Relaxed structures from a DFT study of Mg on Si's site in SiC (F-43m)

They can include metastable forms, forms that only their symmetry keeps from distorting, and reference structures, such as a clean host or a free molecule. Many lattices were held, and may come from another functional.

A supercell with the defect (32 C, 1 Mg and 31 Si atoms, charge -2), relaxed in r2SCAN:
64
Lattice="0 8.7081 0 -8.7081 0 0 0 0 8.7081" pbc="T T T"
Si -6.532 2.176 0.028
Si -2.174 6.534 0.028
C -3.265 1.088 1.09
C -5.427 3.281 1.087
C -1.09 3.263 1.09
C -7.62 5.443 1.09
C -3.283 5.425 1.087
C -5.445 7.619 1.09
C -7.516 1.192 1.194
C -1.194 7.514 1.194
Si -6.532 0.029 2.174
Si -8.679 2.176 2.174
Si -4.353 2.176 2.174
Si -6.532 4.355 2.174
Si -2.174 4.355 2.174
Si -4.353 6.534 2.174
Si -0.028 6.534 2.174
Si -2.174 8.681 2.174
C -5.427 1.086 3.283
C -1.09 1.088 3.265
C -7.622 3.281 3.283
C -3.267 3.265 3.267
C -5.443 5.441 3.267
C -1.087 5.425 3.283
C -7.62 7.619 3.265
C -3.283 7.621 3.283
Si -8.707 0.001 4.353
Si -4.353 0.001 4.353
Si -6.532 2.176 4.353
Si -2.174 2.176 4.353
Si -8.707 4.355 4.353
Si -4.353 4.355 4.353
Si -6.532 6.534 4.353
Si -2.174 6.534 4.353
C -7.62 1.088 5.445
C -3.283 1.086 5.427
C -5.443 3.265 5.443
C -1.088 3.281 5.427
C -7.622 5.425 5.427
C -3.267 5.441 5.443
C -5.427 7.621 5.427
C -1.09 7.619 5.445
Si -2.174 0.029 6.532
Si -4.353 2.176 6.532
Si -0.028 2.176 6.532
Si -6.532 4.355 6.532
Si -2.174 4.355 6.532
Si -8.679 6.534 6.532
Si -4.353 6.534 6.532
Si -6.532 8.681 6.532
C -1.194 1.192 7.516
C -7.516 7.514 7.516
C -5.445 1.088 7.62
C -7.62 3.263 7.62
C -3.283 3.281 7.622
C -5.427 5.425 7.622
C -1.09 5.443 7.62
C -3.265 7.619 7.62
Mg -8.707 0.001 8.707
Si -4.353 0.001 8.707
Si -2.174 2.176 8.679
Si -8.707 4.355 8.707
Si -4.353 4.355 8.707
Si -6.532 6.534 8.679

A supercell with the defect (108 C, 1 Mg and 107 Si atoms, charge -2), relaxed in r2SCAN:
216
Lattice="0 13.0622 0 -13.0622 0 0 0 0 13.0622" pbc="T T T"
Si -8.719 0 0
Si -4.344 0 0
Mg 0.001 0.001 -0.001
Si -10.886 2.176 0.029
Si -6.531 2.176 0
Si 0 4.344 0
Si -8.701 4.362 0.003
Si -10.886 6.531 0
Si -6.531 6.531 0
Si -2.176 6.531 0
Si -4.361 8.701 0.003
Si 0 8.719 0
Si -6.531 10.886 0
Si -2.176 10.886 0.028
C -7.62 1.089 1.09
C -3.265 1.089 1.089
C -9.771 3.291 1.088
C -5.445 3.268 1.09
C -1.089 3.265 1.089
C -11.973 5.443 1.09
C -7.613 5.449 1.09
C -3.268 5.445 1.09
C -9.794 7.617 1.09
C -5.449 7.613 1.09
C -1.089 7.619 1.089
C -11.973 9.797 1.089
C -7.618 9.794 1.09
C -3.291 9.771 1.087
C -9.797 11.973 1.089
C -5.443 11.973 1.089
C -11.864 1.198 1.199
C -1.198 11.864 1.198
Si -10.886 0.029 2.176
Si -6.531 0 2.176
Si -13.033 2.176 2.176
Si -8.71 2.18 2.18
Si -4.348 2.172 2.172
Si -2.172 4.348 2.172
Si -10.882 4.353 2.18
Si -6.53 4.355 2.177
Si -8.708 6.532 2.177
Si -4.354 6.531 2.177
Si 0 6.531 2.176
Si -10.89 8.715 2.172
Si -6.531 8.708 2.177
Si -2.18 8.71 2.18
Si -8.714 10.891 2.172
Si -4.352 10.882 2.18
Si -0.028 10.886 2.176
Si -2.176 13.034 2.176
C -9.771 1.088 3.292
C -5.445 1.09 3.268
C -1.089 1.089 3.265
C -11.975 3.291 3.292
C -7.616 3.269 3.27
C -3.266 3.266 3.266
C -9.793 5.446 3.27
C -5.443 5.443 3.268
C -1.09 5.445 3.268
C -11.972 7.618 3.268
C -7.62 7.62 3.268
C -3.269 7.616 3.269
C -9.796 9.796 3.266
C -5.446 9.793 3.269
C -1.087 9.771 3.291
C -11.973 11.973 3.265
C -7.618 11.972 3.268
C -3.291 11.975 3.291
Si 0 0 4.344
Si -2.172 2.172 4.348
Si -10.89 10.891 4.348
Si -8.7 0.003 4.361
Si -10.882 2.18 4.353
Si -6.53 2.178 4.354
Si -13.059 4.362 4.361
Si -8.708 4.355 4.355
Si -4.352 4.352 4.352
Si -10.885 6.532 4.354
Si -6.531 6.531 4.354
Si -2.177 6.531 4.354
Si -8.71 8.71 4.352
Si -4.354 8.708 4.354
Si -0.003 8.701 4.361
Si -6.531 10.885 4.354
Si -2.18 10.882 4.352
Si -4.361 13.059 4.361
C -11.973 1.089 5.443
C -7.613 1.09 5.45
C -3.268 1.09 5.445
C -9.793 3.269 5.447
C -5.443 3.268 5.443
C -1.09 3.268 5.445
C -11.973 5.449 5.45
C -7.619 5.444 5.444
C -3.268 5.443 5.443
C -9.795 7.619 5.443
C -5.444 7.618 5.444
C -1.09 7.613 5.449
C -11.972 9.794 5.445
C -7.62 9.795 5.443
C -3.269 9.793 5.446
C -9.794 11.972 5.445
C -5.449 11.973 5.449
C -1.089 11.973 5.443
Si -10.886 0 6.531
Si -6.531 0 6.531
Si -2.176 0 6.531
Si -8.708 2.177 6.532
Si -4.354 2.178 6.53
Si 0 2.176 6.531
Si -10.885 4.354 6.532
Si -6.531 4.354 6.531
Si -2.177 4.355 6.53
Si -8.708 6.531 6.531
Si -4.354 6.531 6.531
Si 0 6.531 6.531
Si -10.885 8.708 6.53
Si -6.531 8.708 6.531
Si -2.177 8.708 6.531
Si -8.708 10.885 6.53
Si -4.354 10.885 6.531
Si 0 10.886 6.531
C -9.794 1.09 7.618
C -5.45 1.09 7.613
C -1.09 1.089 7.62
C -11.972 3.268 7.618
C -7.62 3.267 7.62
C -3.27 3.269 7.616
C -9.795 5.442 7.62
C -5.444 5.444 7.619
C -1.09 5.449 7.613
C -11.973 7.613 7.613
C -7.619 7.618 7.619
C -3.268 7.62 7.62
C -9.793 9.792 7.616
C -5.443 9.795 7.62
C -1.09 9.794 7.618
C -11.973 11.973 7.62
C -7.613 11.972 7.613
C -3.268 11.972 7.618
Si -4.361 0.003 8.7
Si 0 0 8.719
Si -10.891 2.172 8.715
Si -6.532 2.177 8.708
Si -2.18 2.18 8.71
Si -8.71 4.352 8.71
Si -4.355 4.355 8.708
Si -0.003 4.362 8.701
Si -10.885 6.53 8.708
Si -6.531 6.531 8.708
Si -2.177 6.532 8.708
Si -13.059 8.701 8.7
Si -8.708 8.708 8.708
Si -4.352 8.71 8.71
Si -10.882 10.882 8.71
Si -6.53 10.885 8.708
Si -2.172 10.891 8.714
Si -8.701 13.059 8.701
C -11.974 1.088 9.797
C -7.618 1.09 9.794
C -3.292 1.088 9.771
C -9.797 3.266 9.797
C -5.447 3.269 9.793
C -1.088 3.291 9.771
C -11.972 5.444 9.794
C -7.62 5.442 9.795
C -3.27 5.446 9.793
C -9.793 7.616 9.793
C -5.443 7.619 9.795
C -1.09 7.617 9.794
C -11.975 9.771 9.771
C -7.616 9.792 9.793
C -3.266 9.796 9.796
C -9.771 11.974 9.771
C -5.445 11.972 9.794
C -1.089 11.973 9.797
Si -6.531 0 10.886
Si -2.176 0.029 10.886
Si -8.715 2.172 10.891
Si -4.353 2.18 10.882
Si -0.029 2.176 10.886
Si -10.891 4.347 10.891
Si -6.532 4.354 10.885
Si -2.18 4.353 10.882
Si -8.708 6.53 10.885
Si -4.354 6.532 10.885
Si 0 6.531 10.886
Si -10.882 8.71 10.882
Si -6.53 8.708 10.885
Si -2.172 8.715 10.89
Si -13.033 10.886 10.886
Si -8.71 10.882 10.882
Si -4.348 10.891 10.89
Si -10.886 13.033 10.886
C -1.199 1.198 11.864
C -11.864 11.864 11.864
C -9.797 1.088 11.974
C -5.443 1.089 11.973
C -11.974 3.265 11.974
C -7.618 3.268 11.972
C -3.292 3.291 11.975
C -9.794 5.444 11.972
C -5.45 5.449 11.973
C -1.09 5.443 11.973
C -11.973 7.619 11.973
C -7.613 7.613 11.973
C -3.268 7.618 11.972
C -9.771 9.771 11.975
C -5.445 9.794 11.972
C -1.089 9.797 11.973
C -7.62 11.973 11.973
C -3.265 11.973 11.973
Si -2.176 2.176 13.033
Si -10.886 10.886 13.033
Si -4.361 4.362 13.059
Si -8.7 8.701 13.059

A supercell with the defect (32 C, 1 Mg and 31 Si atoms, charge -2), relaxed in HSE06 with r2SCAN's correction to the forces for the k-mesh:
64
Lattice="0 8.6873 0 -8.6873 0 0 0 0 8.6873" pbc="T T T"
Si -6.516 2.172 0.027
Si -2.17 6.517 0.027
C -3.258 1.085 1.087
C -5.414 3.274 1.085
C -1.087 3.256 1.087
C -7.602 5.43 1.087
C -3.276 5.412 1.085
C -5.432 7.6 1.087
C -7.497 1.191 1.192
C -1.193 7.495 1.193
Si -6.516 0.028 2.17
Si -8.659 2.172 2.17
Si -4.343 2.171 2.169
Si -6.517 4.344 2.169
Si -2.169 4.345 2.169
Si -4.343 6.518 2.169
Si -0.027 6.517 2.17
Si -2.17 8.661 2.17
C -5.414 1.083 3.275
C -1.087 1.085 3.258
C -7.604 3.274 3.275
C -3.259 3.257 3.259
C -5.43 5.428 3.259
C -1.085 5.412 3.276
C -7.602 7.6 3.258
C -3.276 7.602 3.276
Si -8.686 0.001 4.343
Si -4.343 0.001 4.343
Si -6.517 2.171 4.342
Si -2.169 2.171 4.343
Si -8.686 4.345 4.343
Si -4.343 4.345 4.343
Si -6.517 6.518 4.343
Si -2.169 6.518 4.343
C -7.602 1.086 5.432
C -3.275 1.083 5.414
C -5.43 3.257 5.43
C -1.085 3.274 5.414
C -7.604 5.412 5.414
C -3.259 5.428 5.43
C -5.414 7.602 5.414
C -1.087 7.6 5.432
Si -2.17 0.028 6.516
Si -4.342 2.171 6.517
Si -0.027 2.172 6.516
Si -6.517 4.345 6.517
Si -2.169 4.344 6.517
Si -8.659 6.518 6.516
Si -4.343 6.518 6.517
Si -6.516 8.661 6.516
C -1.192 1.191 7.497
C -7.497 7.495 7.497
C -5.432 1.086 7.602
C -7.602 3.256 7.602
C -3.275 3.274 7.604
C -5.414 5.412 7.604
C -1.087 5.43 7.602
C -3.258 7.6 7.602
Mg -8.686 0.001 8.686
Si -4.343 0.001 8.686
Si -2.17 2.172 8.659
Si -8.686 4.345 8.686
Si -4.343 4.345 8.686
Si -6.516 6.518 8.659

A supercell with the defect (32 C, 1 Mg and 31 Si atoms, charge -2), relaxed in PBEsol with r2SCAN's correction to the forces for the k-mesh:
64
Lattice="0 8.7165 0 -8.7165 0 0 0 0 8.7165" pbc="T T T"
Si -6.537 2.179 0.026
Si -4.357 4.359 -0.001
Si -2.177 6.539 0.025
C -3.269 1.089 1.091
C -5.432 3.284 1.088
C -1.091 3.267 1.091
C -7.627 5.448 1.091
C -3.286 5.431 1.088
C -5.45 7.625 1.091
C -7.523 1.194 1.196
C -1.196 7.521 1.196
Si -6.537 0.027 2.178
Si -8.689 2.179 2.178
Si -4.358 2.178 2.176
Si -6.538 4.358 2.176
Si -2.176 4.36 2.176
Si -4.357 6.54 2.176
Si -0.025 6.539 2.177
Si -2.177 8.691 2.177
C -5.432 1.086 3.286
C -1.091 1.089 3.269
C -7.63 3.284 3.286
C -3.27 3.268 3.27
C -5.448 5.447 3.27
C -1.088 5.431 3.286
C -7.627 7.625 3.269
C -3.286 7.628 3.286
Si -8.716 0.001 4.357
Si -4.357 0.001 4.357
Si -6.538 2.178 4.357
Si -2.176 2.178 4.358
Si -4.357 4.359 4.357
Si 0.001 4.359 4.357
Si -6.538 6.54 4.358
Si -2.176 6.54 4.357
C -7.627 1.089 5.45
C -3.286 1.086 5.432
C -5.449 3.268 5.449
C -1.088 3.284 5.432
C -7.63 5.43 5.432
C -3.27 5.447 5.448
C -5.432 7.628 5.432
C -1.091 7.625 5.45
Si -2.178 0.027 6.537
Si -4.357 2.178 6.538
Si -0.026 2.179 6.537
Si -6.538 4.36 6.538
Si -2.176 4.358 6.538
Si -8.689 6.539 6.537
Si -4.358 6.54 6.538
Si -6.537 8.691 6.537
C -1.196 1.194 7.522
C -7.522 7.521 7.522
C -5.45 1.089 7.627
C -7.627 3.267 7.627
C -3.286 3.284 7.63
C -5.432 5.43 7.63
C -1.091 5.448 7.627
C -3.269 7.625 7.627
Mg -8.715 0.001 8.715
Si -4.357 0.001 8.716
Si -2.178 2.179 8.689
Si -8.716 4.359 8.716
Si -6.537 6.539 8.689
